Relaxed structures: HfTa2Mn3

The outermost plane of Mn on both faces of a (110) film of HfTa2Mn3 was replaced by Fe, Co or Re. The film has 24 atoms in its cell. They relaxed, at the in-plane lattice that an earlier step gave it.

A (110) film of HfTa2Mn3, about 9 Å thick, spin-polarized, relaxed in PBEsol:
24
Lattice="9.195 0 0 0 4.313 0 0 0 19.4695" pbc="T T F"
Hf 0 2.156 6.335
Ta 3.087 2.156 6.523
Ta 6.108 2.156 6.523
Mn 1.677 0 6.585
Mn 7.518 0 6.585
Mn 4.597 0 6.662
Hf 0 0 8.622
Mn 1.61 2.156 8.611
Mn 4.597 2.156 8.644
Mn 7.585 2.156 8.611
Ta 3.072 0 8.677
Ta 6.123 0 8.677
Mn 4.597 0 10.825
Hf 0 2.156 10.848
Ta 3.072 2.156 10.793
Ta 6.123 2.156 10.793
Mn 1.61 0 10.859
Mn 7.585 0 10.859
Mn 4.597 2.156 12.807
Ta 3.087 0 12.946
Ta 6.108 0 12.946
Mn 1.677 2.156 12.884
Mn 7.518 2.156 12.884
Hf 0 0 13.134

A (110) film of HfTa2Mn3, about 9 Å thick, spin-polarized, relaxed in r2SCAN (doubtful):
24
Lattice="9.195 0 0 0 4.313 0 0 0 19.4695" pbc="T T F"
Hf 0 2.156 6.267
Ta 3.083 2.156 6.438
Ta 6.112 2.156 6.438
Mn 1.671 0 6.471
Mn 7.524 0 6.471
Mn 4.597 0 6.556
Hf 0 0 8.624
Mn 1.615 2.156 8.574
Mn 4.597 2.156 8.627
Mn 7.58 2.156 8.574
Ta 3.073 0 8.686
Ta 6.122 0 8.686
Mn 4.597 0 10.842
Hf 0 2.156 10.845
Ta 3.073 2.156 10.784
Ta 6.122 2.156 10.784
Mn 1.615 0 10.895
Mn 7.58 0 10.895
Mn 4.597 2.156 12.913
Ta 3.083 0 13.031
Ta 6.112 0 13.031
Mn 1.671 2.156 12.998
Mn 7.524 2.156 12.998
Hf 0 0 13.203

A (110) film of HfTa2Mn3, about 9 Å thick, with Fe for the outermost Mn, spin-polarized, relaxed in PBEsol:
24
Lattice="9.195 0 0 0 4.313 0 0 0 19.7986" pbc="T T F"
Hf 0 2.156 6.521
Ta 3.081 2.156 6.724
Ta 6.114 2.156 6.724
Fe 1.664 0 6.824
Fe 7.531 0 6.824
Fe 4.597 0 6.881
Hf 0 0 8.778
Ta 3.067 0 8.832
Ta 6.128 0 8.832
Mn 1.611 2.156 8.783
Mn 4.597 2.156 8.809
Mn 7.584 2.156 8.783
Mn 1.611 0 11.016
Mn 4.597 0 10.99
Mn 7.584 0 11.016
Hf 0 2.156 11.021
Ta 3.067 2.156 10.967
Ta 6.128 2.156 10.967
Fe 4.597 2.156 12.917
Fe 1.664 2.156 12.975
Fe 7.531 2.156 12.975
Ta 3.081 0 13.074
Ta 6.114 0 13.074
Hf 0 0 13.278

A (110) film of HfTa2Mn3, about 9 Å thick, with Fe for the outermost Mn, spin-polarized, relaxed in r2SCAN (doubtful):
24
Lattice="9.195 0 0 0 4.313 0 0 0 19.7986" pbc="T T F"
Hf 0 2.156 6.482
Fe 1.66 0 6.701
Fe 4.597 0 6.747
Fe 7.535 0 6.701
Ta 3.087 2.156 6.668
Ta 6.108 2.156 6.668
Hf 0 0 8.78
Ta 3.069 0 8.829
Ta 6.126 0 8.829
Mn 1.617 2.156 8.76
Mn 4.597 2.156 8.787
Mn 7.578 2.156 8.76
Mn 1.617 0 11.038
Mn 4.597 0 11.012
Mn 7.578 0 11.038
Hf 0 2.156 11.019
Ta 3.069 2.156 10.97
Ta 6.126 2.156 10.97
Ta 3.087 0 13.131
Ta 6.108 0 13.131
Fe 1.66 2.156 13.097
Fe 4.597 2.156 13.052
Fe 7.535 2.156 13.097
Hf 0 0 13.317

A (110) film of HfTa2Mn3, about 9 Å thick, with Co for the outermost Mn, relaxed in PBEsol:
24
Lattice="9.195 0 0 0 4.313 0 0 0 19.7986" pbc="T T F"
Hf 0 2.156 6.499
Ta 3.073 2.156 6.715
Ta 6.122 2.156 6.715
Co 1.665 0 6.84
Co 7.53 0 6.84
Co 4.597 0 6.908
Hf 0 0 8.776
Ta 3.068 0 8.848
Ta 6.127 0 8.848
Mn 1.62 2.156 8.756
Mn 4.597 2.156 8.796
Mn 7.575 2.156 8.756
Mn 1.62 0 11.042
Mn 4.597 0 11.003
Mn 7.575 0 11.042
Hf 0 2.156 11.022
Ta 3.068 2.156 10.951
Ta 6.127 2.156 10.951
Co 4.597 2.156 12.89
Co 1.665 2.156 12.959
Co 7.53 2.156 12.959
Ta 3.073 0 13.083
Ta 6.122 0 13.083
Hf 0 0 13.3

A (110) film of HfTa2Mn3, about 9 Å thick, with Co for the outermost Mn, relaxed in r2SCAN:
24
Lattice="9.195 0 0 0 4.313 0 0 0 19.7986" pbc="T T F"
Hf 0 2.156 6.452
Ta 3.072 2.156 6.666
Ta 6.123 2.156 6.666
Co 1.666 0 6.819
Co 7.529 0 6.819
Co 4.597 0 6.888
Mn 1.626 2.156 8.748
Mn 7.569 2.156 8.748
Hf 0 0 8.768
Ta 3.068 0 8.837
Ta 6.127 0 8.837
Mn 4.597 2.156 8.787
Mn 4.597 0 11.012
Hf 0 2.156 11.031
Ta 3.068 2.156 10.962
Ta 6.127 2.156 10.962
Mn 1.626 0 11.051
Mn 7.569 0 11.051
Co 4.597 2.156 12.91
Co 1.666 2.156 12.979
Co 7.529 2.156 12.979
Ta 3.072 0 13.133
Ta 6.123 0 13.133
Hf 0 0 13.347

A (110) film of HfTa2Mn3, about 9 Å thick, with Re for the outermost Mn, relaxed in PBEsol:
24
Lattice="9.195 0 0 0 4.313 0 0 0 19.7986" pbc="T T F"
Hf 0 2.156 6.42
Re 1.612 0 6.621
Re 7.583 0 6.621
Ta 3.08 2.156 6.642
Ta 6.115 2.156 6.642
Re 4.597 0 6.683
Hf 0 0 8.805
Ta 3.064 0 8.845
Ta 6.131 0 8.845
Mn 1.608 2.156 8.791
Mn 4.597 2.156 8.816
Mn 7.587 2.156 8.791
Mn 1.608 0 11.008
Mn 4.597 0 10.982
Mn 7.587 0 11.008
Hf 0 2.156 10.994
Ta 3.064 2.156 10.954
Ta 6.131 2.156 10.954
Re 4.597 2.156 13.116
Ta 3.08 0 13.156
Ta 6.115 0 13.156
Re 1.612 2.156 13.177
Re 7.583 2.156 13.177
Hf 0 0 13.379

A (110) film of HfTa2Mn3, about 9 Å thick, with Re for the outermost Mn, relaxed in r2SCAN:
24
Lattice="9.195 0 0 0 4.313 0 0 0 19.7986" pbc="T T F"
Hf 0 2.156 6.392
Re 1.608 0 6.574
Re 7.587 0 6.574
Ta 3.08 2.156 6.611
Ta 6.115 2.156 6.611
Re 4.597 0 6.656
Hf 0 0 8.796
Ta 3.062 0 8.837
Ta 6.133 0 8.837
Mn 1.612 2.156 8.779
Mn 4.597 2.156 8.808
Mn 7.583 2.156 8.779
Mn 1.612 0 11.019
Mn 4.597 0 10.991
Mn 7.583 0 11.019
Hf 0 2.156 11.003
Ta 3.062 2.156 10.962
Ta 6.133 2.156 10.962
Re 4.597 2.156 13.143
Ta 3.08 0 13.188
Ta 6.115 0 13.188
Re 1.608 2.156 13.225
Re 7.587 2.156 13.225
Hf 0 0 13.407
